Y3Sc3FeSbP (Pm)

Y3Sc3FeSbP was derived from Y3Sc3FeSb2 (Amm2; itself made from Sc6FeSb2 by substitution) by replacing 50% of the Sb by P in an ordered pattern.

We optimised the atoms and lattice with plane-wave r2SCAN in VASP, keeping the symmetry. For comparison we relaxed it with PBEsol (VASP), the machine-learned potential PET-OMat-S and LAK (VASP).

Computing times, on virtual CPUs of a shared Intel Xeon server
Method | k-points | One run
r2SCAN (VASP) | 8×5×5 | not given
r2SCAN (GPAW) | 8×5×5 | 8.3 min on 8 CPUs
PBEsol (VASP) | 8×5×5 | not given
LAK (VASP) | 8×5×5 | not given
PET-OMat-S | n/a | under 1 s on 1 CPU
One run is the wall time to compute the 9-atom cell from scratch, at fixed geometry with those k-points, plus any analysis of its bands, orbitals and charges, which differs between methods.

The properties listed below are for a state with no moment on Fe. The formation energy's elemental references include orthorhombic P. The density of states is a broadened average over interpolated bands, and can be 20% or more from the value at the Fermi level itself. The k-mesh alone can make changes of about 3% in the density of states, so its trend here is hardly resolved.

Monoclinic, Pm (No. 6), with a = 7.662 Å, b = 3.993 Å, c = 7.717 Å, β = 119.7°
Sc 1b (0.599, 1/2, 0.617), 1a (0.759, 0, 0.993), 1a (0.002, 0, 0.767)
Fe 1b (0.960, 1/2, 0.960)
Y 1b (0.406, 1/2, 0.983), 1b (0.027, 1/2, 0.430), 1a (0.228, 0, 0.233)
P 1a (0.346, 0, 0.673)
Sb 1a (0.674, 0, 0.344)

At 0 K, PET-OMat-S finds it unstable, with imaginary vibration in a supercell of 18 atoms (down to 36i cm⁻¹). Its r2SCAN energy of mixing from Y3Sc3FeSb2 and Y3Sc3FeP2 in the Amm2 structure is +9 meV/atom.

Method | Formation energy (eV/atom) | Volume per atom (Å³) | Bulk modulus (GPa) | Density of states within 0.4 eV of E_F (states/eV per atom)
r2SCAN | −0.654 | 22.78 | n/a | 0.90
PBEsol | −0.676 | 21.83 | n/a | 1.00
PET-OMat-S | −0.643 | 22.78 | 65 | n/a
LAK | −0.504 | 23.50 | n/a | 0.87

It has no band gap in r2SCAN, and the states at the Fermi level are mainly Y d and Sc d.